Cubic HgFe2S4 from first principles

HgFe2S4 was built from HgCr2S4 (Fd-3m) by replacing Cr by Fe.

PBEsol: plane-wave DFT (VASP), gave the structure
MACE-MPA-0: machine-learned potential, relaxed for itself
r2SCAN: meta-GGA DFT (VASP), at the PBEsol geometry

Computing times, on virtual CPUs of a shared Intel Xeon server
Method | k-points | One run
PBEsol (VASP) | 5×5×5 | 5.6 min on 1 CPU
r2SCAN (VASP) | 5×5×5 | 13 min on 2 CPUs
HSE06 (VASP) | 3×3×3 | 25 min on 16 CPUs
MACE-MPA-0 | n/a | under 1 s on 1 CPU
One run is the wall time to compute the 14-atom cell from scratch, at fixed geometry with those k-points, plus any analysis of its bands, orbitals and charges, which differs between methods.

The formation energy's elemental references include the S8 molecule. The density of states is a broadened average over interpolated bands, and can be 20% or more from the value at the Fermi level itself. Bulk HgFe2S4 was computed with parallel spins. At its relaxed geometry under PBEsol, one antiparallel start ends within 15 meV per magnetic atom, so the true order is left open.

The crystal is cubic (Fd-3m). Its primitive cell in POSCAR format:
HgFe2S4
1.0
3.4642 4.9001 -3.4656
3.4656 4.9001 3.4642
6.9298 0 -0.0015
S Fe Hg
8 4 2
Direct
0.3958 0.8126 0.3958
0.8542 0.8542 0.4374
0.8542 0.8542 0.8542
0.4374 0.8542 0.8542
0.3958 0.3958 0.3958
0.8126 0.3958 0.3958
0.8542 0.4374 0.8542
0.3958 0.3958 0.8126
0.625 0.625 0.625
0.125 0.625 0.625
0.625 0.625 0.125
0.625 0.125 0.625
0 0 0
0.25 0.25 0.25

Formation energy (eV/atom): PBEsol gives −0.357, MACE-MPA-0 gives −0.263
Spin moment per atom (μB): PBEsol gives 0.29, r2SCAN gives 0.29
Volume per atom (Å³): PBEsol gives 16.81, MACE-MPA-0 gives 17.73
Bulk modulus (GPa): MACE-MPA-0 gives 91
Density of states within 0.4 eV of E_F (states/eV per atom): PBEsol gives 0.91, r2SCAN gives 0.61

It has no band gap in PBEsol, and the states at the Fermi level are mainly Fe d.

At 0 K, MACE-MPA-0 finds no imaginary vibration at the zone centre.